Ni2Ag2Cu3Al3 (Cm)

The starting structure is that of AlCu (C2/m), with 2/5 of the Al replaced by Ni and 2/5 of the Cu replaced by Ag in one ordered arrangement.

r2SCAN: meta-GGA DFT (VASP), gave the structure
PET-OMat-S: machine-learned potential, relaxed for itself

Computing times, on virtual CPUs of a shared AMD EPYC server
Method | k-points | One run
r2SCAN (VASP) | 9×9×9 | not given
r2SCAN (GPAW) | 9×9×9 | 45 min on 8 CPUs
MS0 (VASP) | 9×9×9 | not given
PET-OMat-S | n/a | under 1 s on 1 CPU
One run is the wall time to compute the 10-atom cell from scratch, at fixed geometry with those k-points, plus any analysis of its bands, orbitals and charges, which differs between methods.

The properties listed below are for a state with no moment on Ni. The density of states is a broadened average over interpolated bands, and can be 20% or more from the value at the Fermi level itself. The k-mesh alone can make changes of about 3% in the density of states, so its trend here is hardly resolved.

The crystal is monoclinic (Cm). Its primitive cell in POSCAR format:
Ni2Ag2Cu3Al3
1.0
0 -3.8979 0
-6.1674 1.949 -1.0625
-3.1181 1.949 -6.2873
Al Ni Cu Ag
3 2 3 2
Direct
0.5718 0.3668 0.7768
0.8211 0.6274 0.0148
0.4925 0.7581 0.227
0.1918 0.545 0.8386
0.3785 0.9456 0.8114
0.0256 0.0562 0.9951
0.7243 0.8643 0.5843
0.1018 0.7756 0.428
0.2699 0.2486 0.2911
0.9227 0.3124 0.533

Method | Formation energy (eV/atom) | Volume per atom (Å³) | Bulk modulus (GPa) | Density of states at E_F (states/eV per atom)
r2SCAN | −0.097 | 13.82 | n/a | 0.37
PET-OMat-S | −0.117 | 14.19 | 113 | n/a

It has no band gap in r2SCAN.

At 0 K, PET-OMat-S finds no imaginary vibration in a supercell of 40 atoms.